Computed properties of SrHfFe2Ga10 (Pmmm)

SrHfFe2Ga10 was built from SrHfCo2Ga10 (Pmmm; itself made from HoCoGa5 by substitution) by replacing Co by Fe.

Structure relaxed by LDA in the program VASP. Relaxed separately: the machine-learned potential MACE-MPA-0.

Computing times, on virtual CPUs of a shared server
Method | k-points | One run
LDA (VASP) | 8×5×4 | not given
r2SCAN (GPAW) | 8×5×4 | 6.1 min on 8 CPUs
MACE-MPA-0 | n/a | under 1 s on 1 CPU
One run is the wall time to compute the 14-atom cell from scratch, at fixed geometry with those k-points, plus any analysis of its bands, orbitals and charges, which differs between methods.

The density of states is a broadened average over interpolated bands, and can be 20% or more from the value at the Fermi level itself. The properties listed below are for a state with no moment on Fe.

Orthorhombic, Pmmm (No. 47), with a = 4.095 Å, b = 6.729 Å, c = 8.204 Å
Fe 1e (0, 1/2, 0), 1g (0, 1/2, 1/2)
Ga 2s (1/2, 0, 0.264), 2o (1/2, 0.316, 0), 4u (0, 0.311, 0.254), 2p (1/2, 0.307, 1/2)
Sr 1a (0, 0, 0)
Hf 1c (0, 0, 1/2)

At 0 K, MACE-MPA-0 finds it unstable, with imaginary vibration in a supercell of 56 atoms (down to 36i cm⁻¹).

Formation energy (eV/atom): LDA gives −0.335, MACE-MPA-0 gives −0.255
Volume per atom (Å³): LDA gives 16.15, MACE-MPA-0 gives 17.48
Bulk modulus (GPa): MACE-MPA-0 gives 74
Density of states within 0.4 eV of E_F (states/eV per atom): LDA gives 0.42

It has no band gap in LDA, and the states at the Fermi level are mainly Fe d and Ga p.